RhPtCuAl (Pmmm)

RhPtCuAl was built from Pt2CuAl (P4/mmm) by replacing 50% of the Pt by Ag in an ordered pattern, then replacing Ag by Rh.

Structure relaxed by r2SCAN in our DFT code. Also run on that structure: RPA@r2SCAN (VASP). Relaxed separately: the hybrid HSE06 (our DFT code) and PBEsol (our DFT code).

Computing times, on virtual CPUs of a shared AMD EPYC server
Method | k-points | One run
r2SCAN (our DFT code) | 10×9×9 | 42 s on 1 CPU
PBEsol (our DFT code) | 10×9×9 | 20 s on 1 CPU
SCAN (VASP) | 10×9×9 | not given
OFR2 (VASP) | 10×9×9 | not given
HSE06 (our DFT code) | 8×7×7 | 44 s on 2 CPUs
RPA@r2SCAN (VASP) | n/a | not given
PBEsol+DMFT (w2dynamics) | 16×12×12 | not given
One run is the wall time to compute the 4-atom cell from scratch, at fixed geometry with those k-points, plus any analysis of its bands, orbitals and charges, which differs between methods. The RPA's time for a cell covers about twenty starts of its program, on the primitive cell and several k-meshes, which count as one run. DMFT's k-points and times are for primitive cells, which can have fewer atoms, and one run covers its bands and all the iterations of its loop.

The cell's proportions changed by 29% as it relaxed. The RPA's numerical error is about 5 meV per atom in a crystal with a clear gap and 15 in one without, or at times three times that, so it doesn't resolve smaller differences. HSE06 tends to make a metal's bands too wide and its moments too large, so a GGA is often nearer to measurement. The density of states is a broadened average over interpolated bands, and can be 20% or more from the value at the Fermi level itself.

Orthorhombic, Pmmm (No. 47), with a = 3.033 Å, b = 4.159 Å, c = 4.220 Å
Al 1g (0, 1/2, 1/2)
Cu 1a (0, 0, 0)
Rh 1d (1/2, 0, 1/2)
Pt 1f (1/2, 1/2, 0)

At 0 K, r2SCAN finds no imaginary vibration at the zone centre.

Formation energy (eV/atom): r2SCAN gives −0.660, HSE06 gives −0.767, PBEsol gives −0.611, RPA@r2SCAN gives −0.625
Volume per atom (Å³): r2SCAN gives 13.31, HSE06 gives 13.31, PBEsol gives 13.18
Bulk modulus (GPa): HSE06 gives 208, PBEsol gives 219
Density of states at E_F (states/eV per atom): r2SCAN gives 0.39, HSE06 gives 0.24, PBEsol gives 0.41
Shear modulus (GPa): HSE06 gives 83, PBEsol gives 77
Debye temperature from elasticity (K): HSE06 gives 368, PBEsol gives 354

It has no band gap in r2SCAN, and the states at the Fermi level are mainly Rh d and Cu d. It has none in HSE06 either. The machine-learned potential SevenNet-l3i5 has no result, as it relaxes the crystal to another structure. Dynamical mean-field theory (PBEsol+DMFT in w2dynamics; U = 4.5 eV and J = 0.67 eV on Rh d) describes the paramagnet at 600 K. Such results depend on U and J. The paramagnet is a Fermi liquid. It has a mass enhancement of 1.1 and no large unscreened d moment.